Orthorhombic Na2La2Cr3O10 from first principles

The starting structure is that of Na2La2Ti3O10 (I4/mmm), with Ti replaced by Cr.

Method
VASP relaxed the atoms and the lattice in PBE+U, with PBE PAW potentials (O, Na_pv, Cr_pv, La), a 520 eV cutoff, Gaussian smearing of 0.05 eV, U = 3.7 eV on Cr d and 6×6×6 k-points along the computed cell's own vectors. r2SCAN was run once at that geometry, with no U, from the same starting spins. Its potential for Cr has the 3p shell in the core. The spins are collinear and spin–orbit coupling is left out, so no moment has an orbital part. An atom's moment is the part within a sphere round it, so the atoms' moments needn't add up to the cell's. In a test, such moments on V to Ni lay typically 0.2 to 0.4 μB from measured ordered moments. In a test, a search of spin orders like the one below ended with antiparallel spins for three in four known antiferromagnets, and with parallel ones for seven in eight ferromagnets.

Computing times, on virtual CPUs of a shared Intel Xeon server
Method | k-points | Work | Runs | Total CPU time
PBE+U (VASP) | 6×6×6 | 1 cell of 17 atoms, relaxed | 20 | 48 h
r2SCAN (VASP) | 6×6×6 | 1 cell of 17 atoms, fixed geometry | 1 | 4.6 h
A total includes any relaxation, mostly from another method's geometry, and further runs for band edges, spin states, other properties or references, whose cells and meshes can differ.

The relaxed crystal lies within 0.1 Å of the higher symmetry I4/mmm. In a test of crystals so near a higher symmetry, about one in twenty had stopped over 1 meV per atom short of its minimum. In a metal, r2SCAN tends to overstate moments. The PBE+U formation energy is against the pure elements, each relaxed by the same method but with no U on Cr. It includes the fitted corrections of Wang et al. (2021) that the Materials Project uses: −0.687 eV for each O and −1.999 eV for each Cr. In a test on known compounds, such values lay typically 0.05 eV per atom from measured enthalpies, and over 0.18 in one case of ten. It doesn't show whether the crystal is stable against other compounds.

Results
Net spin moment of the 17-atom cell: PBE+U gives 6.00 μB, r2SCAN gives 6.00 μB
Formation energy: PBE+U gives −2.584 eV/atom
Volume: PBE+U gives 12.08 Å³ per atom

In PBE+U the state given has parallel spins, and no gap or one of under 0.1 eV. Its spins started with sizes of 4 μB on Cr. The crystal was first relaxed from a start with parallel spins, and two other patterns of signs were then tried at that geometry. The first state was taken further. The nearest other had antiparallel spins that don't cancel, with a net moment of 0.67 μB for this cell, and lay 15 meV per atom of Cr above it. An order that wasn't tried may lie lower. While the symmetry was kept, the lowest of these states had partly filled d levels and no gap. So it was relaxed again with no symmetry, which lets the d orbitals fill otherwise. That lowered it by 24 meV per atom, and gave the structure and values here. The orders weren't compared again. Any distortions of under 0.02 Å were then averaged out. The crystal started in the space group I4/mmm and ended in Immm. That change may belong to this one state at 0 K, and need not be seen in a sample.

Structure
The crystal is orthorhombic (Immm). Its 17-atom cell in POSCAR format:
Na2La2Cr3O10
1.0
0 -3.7939 0
-3.8573 0 0
1.9287 -1.8969 -14.0374
O Na Cr La
10 2 3 2
Direct
0.3659 0.1364 0.2735
0.8666 0.6357 0.2721
0.6387 0.8636 0.728
0.138 0.3643 0.7294
0.7929 0.2094 0.4195
0.2117 0.7906 0.582
0.5023 0 0.0008
0.0724 0.9299 0.8605
0.9322 0.0701 0.141
0.0023 0.5 0.0008
0.7101 0.2922 0.5852
0.2945 0.7078 0.4164
0.8543 0.148 0.2968
0.1503 0.852 0.7048
0.0023 0 0.0008
0.578 0.4244 0.8495
0.4267 0.5757 0.152

Spin moments in μB, in the same order of atoms:
PBE+U: −0.02 −0.02 −0.02 −0.02 −0.14 −0.14 −0.07 0.00 0.00 −0.06 0.00 0.00 2.01 2.01 2.32 0.02 0.02
r2SCAN: 0.00 0.01 0.00 0.01 −0.12 −0.12 −0.03 0.01 0.01 −0.01 0.00 0.00 1.90 1.90 2.24 0.02 0.02